Hexagonal Ta6FeGa2 from first principles

This crystal was built from Zr6FeAl2 (P-62m) by replacing Zr by Ta, then replacing Al by Ga.

VASP relaxed the cell in r2SCAN, with PBE PAW potentials (Fe, Ga_d, Ta_pv), a 450 eV cutoff, Gaussian smearing of 0.1 eV. That geometry also served for AM05 (VASP). A copy was also relaxed with PBEsol (GPAW) and the machine-learned potential SevenNet-l3i5.

Computing times, on virtual CPUs of a shared AMD EPYC server
Method | k-points | One run
r2SCAN (VASP) | 5×5×9 | not given
r2SCAN (GPAW) | 5×5×9 | 9.3 min on 8 CPUs
PBEsol (GPAW) | 5×5×9 | 2.9 min on 2 CPUs
AM05 (VASP) | 5×5×9 | not given
LAK (VASP) | 5×5×9 | not given
MS-B86bl (VASP) | 5×5×9 | not given
SevenNet-l3i5 | n/a | under 1 s on 1 CPU
PBEsol+DMFT (w2dynamics) | 12×6×6 | not given
One run is the wall time to compute the 9-atom cell from scratch, at fixed geometry with those k-points, plus any analysis of its bands, orbitals and charges, which differs between methods. DMFT's k-points and times are for primitive cells, which can have fewer atoms, and one run covers its bands and all the iterations of its loop.

The properties listed below are for a state with no moment on Fe. The density of states is a broadened average over interpolated bands, and can be 20% or more from the value at the Fermi level itself. The k-mesh alone can make changes of about 3% in the density of states, so its trend here is hardly resolved.

The crystal is hexagonal (P-62m). Its primitive cell in extended XYZ format, in Å:
9
Lattice="7.2053 0 0 -3.6026 6.2399 0 0 0 3.2939" pbc="T T T"
Ga 0 4.16 1.647
Ga 3.603 2.08 1.647
Fe 0 0 0
Ta 2.935 0 0
Ta 2.135 3.698 0
Ta -1.468 2.542 0
Ta 5.384 0 1.647
Ta 0.911 1.577 1.647
Ta -2.692 4.663 1.647

At 0 K, SevenNet-l3i5 finds a vibration that is very soft or unstable.

Formation energy (eV/atom): r2SCAN gives −0.190, PBEsol gives −0.214, SevenNet-l3i5 gives −0.205
Volume per atom (Å³): r2SCAN gives 16.45, PBEsol gives 16.29, SevenNet-l3i5 gives 16.97
Bulk modulus (GPa): SevenNet-l3i5 gives 161
Density of states within 0.4 eV of E_F (states/eV per atom): r2SCAN gives 0.57, PBEsol gives 0.63, AM05 gives 0.63

It has no band gap in r2SCAN, and the states at the Fermi level are mainly Ta d and Fe d. Dynamical mean-field theory (PBEsol+DMFT in w2dynamics; U = 6.6 eV and J = 0.82 eV on Fe d) describes the paramagnet at 600 K. Such results depend on U and J. The paramagnet is a Fermi liquid. It has a mass enhancement of 1.1 and no large unscreened d moment.